Relaxed structures: PdPb4

A uniaxial stress strained PdPb4 along [010]. Positive strain is tensile. The atoms and the rest of the lattice relaxed, so that the only stress is the imposed one.

PdPb4 (Ccce), -1% uniaxial strain along [010], relaxed in PBEsol (VASP):
{"group": "Ccce", "origin": 2, "cell": {"a": 6.69, "b": 12.073, "c": 6.64}, "sites": [["Pb", "16i", 0.1708, 0.1265, 0.0759], ["Pd", "4b", 0, 0.25, 0.75]]}

PdPb4 (Ccce), -0.5% uniaxial strain along [010], relaxed in PBEsol (VASP):
{"group": "Ccce", "origin": 2, "cell": {"a": 6.698, "b": 12.134, "c": 6.607}, "sites": [["Pb", "16i", 0.1719, 0.1262, 0.0755], ["Pd", "4b", 0, 0.25, 0.75]]}

PdPb4 (Ccce), +0.5% uniaxial strain along [010], relaxed in PBEsol (VASP):
{"group": "Ccce", "origin": 2, "cell": {"a": 6.711, "b": 12.256, "c": 6.544}, "sites": [["Pb", "16i", 0.1737, 0.1257, 0.0746], ["Pd", "4b", 0, 0.25, 0.75]]}

PdPb4 (Ccce), +1% uniaxial strain along [010], relaxed in PBEsol (VASP):
{"group": "Ccce", "origin": 2, "cell": {"a": 6.704, "b": 12.317, "c": 6.528}, "sites": [["Pb", "16i", 0.1742, 0.1255, 0.074], ["Pd", "4b", 0, 0.25, 0.75]]}

PdPb4 (Ccce), +1% uniaxial strain along [010], other dimensions held, relaxed in PBEsol (VASP):
{"group": "Ccce", "origin": 2, "cell": {"a": 6.71, "b": 12.317, "c": 6.568}, "sites": [["Pb", "16i", 0.174, 0.126, 0.0742], ["Pd", "4b", 0, 0.25, 0.75]]}
